Relaxed structures: NiMnSb

In NiMnSb, every Ni atom was replaced by Co, Pd or Pt. Each began in the structure of NiMnSb, and the atoms and the lattice relaxed within its symmetry.

NiMnSb (F-43m), spin-polarized, relaxed in PBEsol (VASP):
{"group": "F-43m", "cell": {"a": 5.819}, "sites": [["Mn", "4d", 0.25, 0.25, 0.75], ["Ni", "4a", 0, 0, 0], ["Sb", "4c", 0.25, 0.25, 0.25]]}

NiMnSb (F-43m), spin-polarized, relaxed in LDA (GPAW):
{"group": "F-43m", "cell": {"a": 5.744}, "sites": [["Mn", "4d", 0.25, 0.25, 0.75], ["Ni", "4a", 0, 0, 0], ["Sb", "4c", 0.25, 0.25, 0.25]]}

CoMnSb (F-43m), spin-polarized, relaxed in PBEsol (VASP):
{"group": "F-43m", "cell": {"a": 5.728}, "sites": [["Co", "4a", 0, 0, 0], ["Mn", "4d", 0.25, 0.25, 0.75], ["Sb", "4c", 0.25, 0.25, 0.25]]}

CoMnSb (F-43m), spin-polarized, relaxed in LDA (GPAW):
{"group": "F-43m", "cell": {"a": 5.657}, "sites": [["Co", "4a", 0, 0, 0], ["Mn", "4d", 0.25, 0.25, 0.75], ["Sb", "4c", 0.25, 0.25, 0.25]]}

CoMnSb (F-43m), spin-polarized, relaxed in r2SCAN (VASP) (doubtful):
{"group": "F-43m", "cell": {"a": 5.845}, "sites": [["Co", "4a", 0, 0, 0], ["Mn", "4d", 0.25, 0.25, 0.75], ["Sb", "4c", 0.25, 0.25, 0.25]]}

PdMnSb (F-43m), spin-polarized, relaxed in PBEsol (VASP):
{"group": "F-43m", "cell": {"a": 6.12}, "sites": [["Mn", "4d", 0.25, 0.25, 0.75], ["Pd", "4a", 0, 0, 0], ["Sb", "4c", 0.25, 0.25, 0.25]]}

PdMnSb (F-43m), spin-polarized, relaxed in LDA (GPAW):
{"group": "F-43m", "cell": {"a": 6.051}, "sites": [["Mn", "4d", 0.25, 0.25, 0.75], ["Pd", "4a", 0, 0, 0], ["Sb", "4c", 0.25, 0.25, 0.25]]}

PdMnSb (F-43m), spin-polarized, relaxed in r2SCAN (VASP):
{"group": "F-43m", "cell": {"a": 6.209}, "sites": [["Mn", "4d", 0.25, 0.25, 0.75], ["Pd", "4a", 0, 0, 0], ["Sb", "4c", 0.25, 0.25, 0.25]]}

PtMnSb (F-43m), spin-polarized, relaxed in PBEsol (VASP):
{"group": "F-43m", "cell": {"a": 6.14}, "sites": [["Mn", "4d", 0.25, 0.25, 0.75], ["Pt", "4a", 0, 0, 0], ["Sb", "4c", 0.25, 0.25, 0.25]]}

PtMnSb (F-43m), spin-polarized, relaxed in LDA (GPAW):
{"group": "F-43m", "cell": {"a": 6.08}, "sites": [["Mn", "4d", 0.25, 0.25, 0.75], ["Pt", "4a", 0, 0, 0], ["Sb", "4c", 0.25, 0.25, 0.25]]}

PdMnSb (F-43m), held on the lattice of NiMnSb, spin-polarized, relaxed in PBEsol (VASP):
{"group": "F-43m", "cell": {"a": 5.82}, "sites": [["Mn", "4d", 0.25, 0.25, 0.75], ["Pd", "4a", 0, 0, 0], ["Sb", "4c", 0.25, 0.25, 0.25]]}

PdMnSb (F-43m), held on the lattice of NiMnSb, spin-polarized, relaxed in LDA (GPAW):
{"group": "F-43m", "cell": {"a": 5.744}, "sites": [["Mn", "4d", 0.25, 0.25, 0.75], ["Pd", "4a", 0, 0, 0], ["Sb", "4c", 0.25, 0.25, 0.25]]}

PdMnSb (F-43m), held on the lattice of NiMnSb, spin-polarized, relaxed in r2SCAN (VASP):
{"group": "F-43m", "cell": {"a": 5.892}, "sites": [["Mn", "4d", 0.25, 0.25, 0.75], ["Pd", "4a", 0, 0, 0], ["Sb", "4c", 0.25, 0.25, 0.25]]}
